Relaxed structures: WMoN2

One point defect at a time was put into WMoN2: W-on-Mo antisite; N interstitial. The perfect cell has 32 atoms. Its lattice was held, and the atoms relaxed.

A neutral W-on-Mo antisite in WMoN2 (Imm2), 32-atom cell, relaxed in PBE:
{"group": "Fmm2", "cell": {"a": 11.485, "b": 11.5, "c": 9.946}, "sites": [["Mo", "4a", 0, 0, 0.2492], ["Mo", "8d", 0.2497, 0, 0.2491], ["Mo", "16e", 0.1249, 0.25, 0.4998], ["N", "8c", 0, 0.1199, 0.5845], ["N", "8c", 0, 0.1229, 0.0837], ["N", "16e", 0.1238, 0.1254, 0.8326], ["N", "16e", 0.1252, 0.1283, 0.3335], ["N", "16e", 0.2497, 0.1227, 0.0832], ["W", "4a", 0, 0, 0.75], ["W", "8b", 0.25, 0.25, 0.2496], ["W", "8c", 0, 0.2492, 0.2505], ["W", "8d", 0.1248, 0, 0.0012], ["W", "8d", 0.1255, 0, 0.5003]]}

A neutral N interstitial in WMoN2 (Imm2), 32-atom cell, relaxed in PBE:
33
Lattice="-5.7423 0 4.9731 -5.7423 0 -4.9731 0 -5.7498 4.9731" pbc="T T T"
N -5.85 -1.713 -3.219
Mo -4.511 -0.187 -2.711
Mo -7.179 -0.07 -2.562
N -7.233 -1.388 -0.838
N -4.436 -1.424 -0.816
Mo -2.915 -2.759 -0.105
Mo -8.657 -2.858 0.03
Mo -5.749 -2.805 0.053
N -2.915 -4.05 1.36
N -5.763 -4.326 1.638
N -8.657 -1.588 1.622
N -8.657 -4.312 1.667
N -2.915 -1.471 1.66
N -5.721 -1.713 1.754
Mo -7.06 -0.187 2.262
Mo -4.393 -0.07 2.411
W -10.1 -2.957 2.496
W -7.214 -2.957 2.496
W -4.327 -2.979 2.526
W -1.503 -2.979 2.526
N -2.915 -5.467 3.177
N -10.093 -4.354 4.046
N -7.221 -4.354 4.046
N -4.339 -1.388 4.136
N -7.136 -1.424 4.157
N -4.458 -4.073 4.3
N -1.371 -4.073 4.3
W -8.657 -5.68 4.936
W -5.788 -5.643 4.88
W -0.042 -5.643 4.88
W -2.915 -5.724 5.027
Mo -5.822 -2.805 5.026
N -5.808 -4.326 6.611
